Relaxed structures: CdHg3Zn2O6

Hydrostatic pressure was applied to CdHg3Zn2O6. The atoms and the lattice relaxed at each pressure.

CdHg3Zn2O6 (P3m1), relaxed in PBEsol (Quantum ESPRESSO):
{"group": "P3m1", "cell": {"a": 3.399, "c": 18.016}, "sites": [["Cd", "1a", 0, 0, 0.4898], ["Hg", "1a", 0, 0, 0.1678], ["Hg", "1b", "1/3", "2/3", 0.6625], ["Hg", "1b", "1/3", "2/3", 0.9854], ["O", "1a", 0, 0, 0.048], ["O", "1a", 0, 0, 0.3697], ["O", "1a", 0, 0, 0.7248], ["O", "1b", "1/3", "2/3", 0.23], ["O", "1b", "1/3", "2/3", 0.5418], ["O", "1b", "1/3", "2/3", 0.8634], ["Zn", "1a", 0, 0, 0.8308], ["Zn", "1b", "1/3", "2/3", 0.3361]]}

CdHg3Zn2O6 (P3m1), relaxed in BLYP (VASP):
{"group": "P3m1", "cell": {"a": 3.569, "c": 18.25}, "sites": [["Cd", "1a", 0, 0, 0.492], ["Hg", "1a", 0, 0, 0.1705], ["Hg", "1b", "1/3", "2/3", 0.6643], ["Hg", "1b", "1/3", "2/3", 0.9879], ["O", "1a", 0, 0, 0.0467], ["O", "1a", 0, 0, 0.3691], ["O", "1a", 0, 0, 0.7227], ["O", "1b", "1/3", "2/3", 0.2287], ["O", "1b", "1/3", "2/3", 0.5394], ["O", "1b", "1/3", "2/3", 0.8618], ["Zn", "1a", 0, 0, 0.8304], ["Zn", "1b", "1/3", "2/3", 0.3365]]}

CdHg3Zn2O6 (P3m1), relaxed in rSCAN (GPAW):
{"group": "P3m1", "cell": {"a": 3.417, "c": 18.003}, "sites": [["Cd", "1a", 0, 0, 0.4901], ["Hg", "1a", 0, 0, 0.1689], ["Hg", "1b", "1/3", "2/3", 0.6628], ["Hg", "1b", "1/3", "2/3", 0.9858], ["O", "1a", 0, 0, 0.0478], ["O", "1a", 0, 0, 0.3696], ["O", "1a", 0, 0, 0.7245], ["O", "1b", "1/3", "2/3", 0.2306], ["O", "1b", "1/3", "2/3", 0.5407], ["O", "1b", "1/3", "2/3", 0.8625], ["Zn", "1a", 0, 0, 0.8303], ["Zn", "1b", "1/3", "2/3", 0.3364]]}

CdHg3Zn2O6 (P3m1), at 3 GPa, relaxed in r2SCAN (VASP):
{"group": "P3m1", "cell": {"a": 3.37, "c": 18.097}, "sites": [["Cd", "1a", 0, 0, 0.4891], ["Hg", "1a", 0, 0, 0.1672], ["Hg", "1b", "1/3", "2/3", 0.6621], ["Hg", "1b", "1/3", "2/3", 0.9846], ["O", "1a", 0, 0, 0.0483], ["O", "1a", 0, 0, 0.3699], ["O", "1a", 0, 0, 0.7258], ["O", "1b", "1/3", "2/3", 0.2309], ["O", "1b", "1/3", "2/3", 0.5422], ["O", "1b", "1/3", "2/3", 0.8634], ["Zn", "1a", 0, 0, 0.8306], ["Zn", "1b", "1/3", "2/3", 0.3358]]}

CdHg3Zn2O6 (P3m1), at 3 GPa, relaxed in PBEsol (Quantum ESPRESSO):
{"group": "P3m1", "cell": {"a": 3.343, "c": 18.065}, "sites": [["Cd", "1a", 0, 0, 0.4888], ["Hg", "1a", 0, 0, 0.1667], ["Hg", "1b", "1/3", "2/3", 0.6616], ["Hg", "1b", "1/3", "2/3", 0.9844], ["O", "1a", 0, 0, 0.0487], ["O", "1a", 0, 0, 0.3702], ["O", "1a", 0, 0, 0.7258], ["O", "1b", "1/3", "2/3", 0.2309], ["O", "1b", "1/3", "2/3", 0.5427], ["O", "1b", "1/3", "2/3", 0.864], ["Zn", "1a", 0, 0, 0.8306], ["Zn", "1b", "1/3", "2/3", 0.3357]]}

CdHg3Zn2O6 (P3m1), at 3 GPa, relaxed in BLYP (VASP):
{"group": "P3m1", "cell": {"a": 3.506, "c": 18.226}, "sites": [["Cd", "1a", 0, 0, 0.491], ["Hg", "1a", 0, 0, 0.1694], ["Hg", "1b", "1/3", "2/3", 0.6633], ["Hg", "1b", "1/3", "2/3", 0.9867], ["O", "1a", 0, 0, 0.0474], ["O", "1a", 0, 0, 0.3694], ["O", "1a", 0, 0, 0.7237], ["O", "1b", "1/3", "2/3", 0.2298], ["O", "1b", "1/3", "2/3", 0.5402], ["O", "1b", "1/3", "2/3", 0.8621], ["Zn", "1a", 0, 0, 0.8305], ["Zn", "1b", "1/3", "2/3", 0.3366]]}

CdHg3Zn2O6 (P3m1), at 6 GPa, relaxed in r2SCAN (VASP):
{"group": "P3m1", "cell": {"a": 3.32, "c": 18.138}, "sites": [["Cd", "1a", 0, 0, 0.4882], ["Hg", "1a", 0, 0, 0.1664], ["Hg", "1b", "1/3", "2/3", 0.6614], ["Hg", "1b", "1/3", "2/3", 0.9838], ["O", "1a", 0, 0, 0.0489], ["O", "1a", 0, 0, 0.3703], ["O", "1a", 0, 0, 0.7266], ["O", "1b", "1/3", "2/3", 0.2316], ["O", "1b", "1/3", "2/3", 0.5429], ["O", "1b", "1/3", "2/3", 0.864], ["Zn", "1a", 0, 0, 0.8304], ["Zn", "1b", "1/3", "2/3", 0.3354]]}

CdHg3Zn2O6 (P3m1), at 6 GPa, relaxed in PBEsol (Quantum ESPRESSO):
{"group": "P3m1", "cell": {"a": 3.29, "c": 18.126}, "sites": [["Cd", "1a", 0, 0, 0.4879], ["Hg", "1a", 0, 0, 0.1658], ["Hg", "1b", "1/3", "2/3", 0.6608], ["Hg", "1b", "1/3", "2/3", 0.9835], ["O", "1a", 0, 0, 0.0493], ["O", "1a", 0, 0, 0.3708], ["O", "1a", 0, 0, 0.7266], ["O", "1b", "1/3", "2/3", 0.2316], ["O", "1b", "1/3", "2/3", 0.5435], ["O", "1b", "1/3", "2/3", 0.8647], ["Zn", "1a", 0, 0, 0.8302], ["Zn", "1b", "1/3", "2/3", 0.3353]]}

CdHg3Zn2O6 (P3m1), at 6 GPa, relaxed in BLYP (VASP):
{"group": "P3m1", "cell": {"a": 3.449, "c": 18.229}, "sites": [["Cd", "1a", 0, 0, 0.49], ["Hg", "1a", 0, 0, 0.1685], ["Hg", "1b", "1/3", "2/3", 0.6625], ["Hg", "1b", "1/3", "2/3", 0.9857], ["O", "1a", 0, 0, 0.048], ["O", "1a", 0, 0, 0.3697], ["O", "1a", 0, 0, 0.7246], ["O", "1b", "1/3", "2/3", 0.2306], ["O", "1b", "1/3", "2/3", 0.5409], ["O", "1b", "1/3", "2/3", 0.8625], ["Zn", "1a", 0, 0, 0.8305], ["Zn", "1b", "1/3", "2/3", 0.3365]]}

CdHg3Zn2O6 (P3m1), at 9 GPa, relaxed in r2SCAN (VASP):
{"group": "P3m1", "cell": {"a": 3.274, "c": 18.191}, "sites": [["Cd", "1a", 0, 0, 0.4875], ["Hg", "1a", 0, 0, 0.1657], ["Hg", "1b", "1/3", "2/3", 0.6606], ["Hg", "1b", "1/3", "2/3", 0.9831], ["O", "1a", 0, 0, 0.0495], ["O", "1a", 0, 0, 0.3709], ["O", "1a", 0, 0, 0.7271], ["O", "1b", "1/3", "2/3", 0.2323], ["O", "1b", "1/3", "2/3", 0.5437], ["O", "1b", "1/3", "2/3", 0.8646], ["Zn", "1a", 0, 0, 0.8299], ["Zn", "1b", "1/3", "2/3", 0.3351]]}

CdHg3Zn2O6 (P3m1), at 9 GPa, relaxed in PBEsol (Quantum ESPRESSO):
{"group": "P3m1", "cell": {"a": 3.242, "c": 18.183}, "sites": [["Cd", "1a", 0, 0, 0.4872], ["Hg", "1a", 0, 0, 0.165], ["Hg", "1b", "1/3", "2/3", 0.66], ["Hg", "1b", "1/3", "2/3", 0.9829], ["O", "1a", 0, 0, 0.0499], ["O", "1a", 0, 0, 0.3714], ["O", "1a", 0, 0, 0.7272], ["O", "1b", "1/3", "2/3", 0.2323], ["O", "1b", "1/3", "2/3", 0.5442], ["O", "1b", "1/3", "2/3", 0.8654], ["Zn", "1a", 0, 0, 0.8297], ["Zn", "1b", "1/3", "2/3", 0.3349]]}

CdHg3Zn2O6 (P3m1), at 9 GPa, relaxed in BLYP (VASP):
{"group": "P3m1", "cell": {"a": 3.397, "c": 18.252}, "sites": [["Cd", "1a", 0, 0, 0.4891], ["Hg", "1a", 0, 0, 0.1676], ["Hg", "1b", "1/3", "2/3", 0.6617], ["Hg", "1b", "1/3", "2/3", 0.9847], ["O", "1a", 0, 0, 0.0486], ["O", "1a", 0, 0, 0.3701], ["O", "1a", 0, 0, 0.7254], ["O", "1b", "1/3", "2/3", 0.2314], ["O", "1b", "1/3", "2/3", 0.5417], ["O", "1b", "1/3", "2/3", 0.863], ["Zn", "1a", 0, 0, 0.8303], ["Zn", "1b", "1/3", "2/3", 0.3363]]}

CdHg3Zn2O6 (P3m1), at 9 GPa, relaxed in rSCAN (GPAW):
{"group": "P3m1", "cell": {"a": 3.269, "c": 18.113}, "sites": [["Cd", "1a", 0, 0, 0.4875], ["Hg", "1a", 0, 0, 0.1662], ["Hg", "1b", "1/3", "2/3", 0.6605], ["Hg", "1b", "1/3", "2/3", 0.9833], ["O", "1a", 0, 0, 0.0495], ["O", "1a", 0, 0, 0.3711], ["O", "1a", 0, 0, 0.7268], ["O", "1b", "1/3", "2/3", 0.2326], ["O", "1b", "1/3", "2/3", 0.5429], ["O", "1b", "1/3", "2/3", 0.8642], ["Zn", "1a", 0, 0, 0.8297], ["Zn", "1b", "1/3", "2/3", 0.3355]]}

CdHg3Zn2O6 (P3m1), at 12 GPa, relaxed in r2SCAN (VASP):
{"group": "P3m1", "cell": {"a": 3.232, "c": 18.235}, "sites": [["Cd", "1a", 0, 0, 0.4867], ["Hg", "1a", 0, 0, 0.165], ["Hg", "1b", "1/3", "2/3", 0.66], ["Hg", "1b", "1/3", "2/3", 0.9825], ["O", "1a", 0, 0, 0.05], ["O", "1a", 0, 0, 0.3713], ["O", "1a", 0, 0, 0.7278], ["O", "1b", "1/3", "2/3", 0.2327], ["O", "1b", "1/3", "2/3", 0.5443], ["O", "1b", "1/3", "2/3", 0.8653], ["Zn", "1a", 0, 0, 0.8297], ["Zn", "1b", "1/3", "2/3", 0.3346]]}

CdHg3Zn2O6 (P3m1), at 12 GPa, relaxed in PBEsol (Quantum ESPRESSO):
{"group": "P3m1", "cell": {"a": 3.197, "c": 18.248}, "sites": [["Cd", "1a", 0, 0, 0.4864], ["Hg", "1a", 0, 0, 0.1643], ["Hg", "1b", "1/3", "2/3", 0.6594], ["Hg", "1b", "1/3", "2/3", 0.9823], ["O", "1a", 0, 0, 0.0505], ["O", "1a", 0, 0, 0.372], ["O", "1a", 0, 0, 0.7278], ["O", "1b", "1/3", "2/3", 0.2328], ["O", "1b", "1/3", "2/3", 0.5448], ["O", "1b", "1/3", "2/3", 0.8661], ["Zn", "1a", 0, 0, 0.8292], ["Zn", "1b", "1/3", "2/3", 0.3343]]}

CdHg3Zn2O6 (P3m1), at 12 GPa, relaxed in BLYP (VASP):
{"group": "P3m1", "cell": {"a": 3.348, "c": 18.286}, "sites": [["Cd", "1a", 0, 0, 0.4883], ["Hg", "1a", 0, 0, 0.1668], ["Hg", "1b", "1/3", "2/3", 0.661], ["Hg", "1b", "1/3", "2/3", 0.9839], ["O", "1a", 0, 0, 0.0492], ["O", "1a", 0, 0, 0.3705], ["O", "1a", 0, 0, 0.7262], ["O", "1b", "1/3", "2/3", 0.2321], ["O", "1b", "1/3", "2/3", 0.5424], ["O", "1b", "1/3", "2/3", 0.8636], ["Zn", "1a", 0, 0, 0.8301], ["Zn", "1b", "1/3", "2/3", 0.336]]}
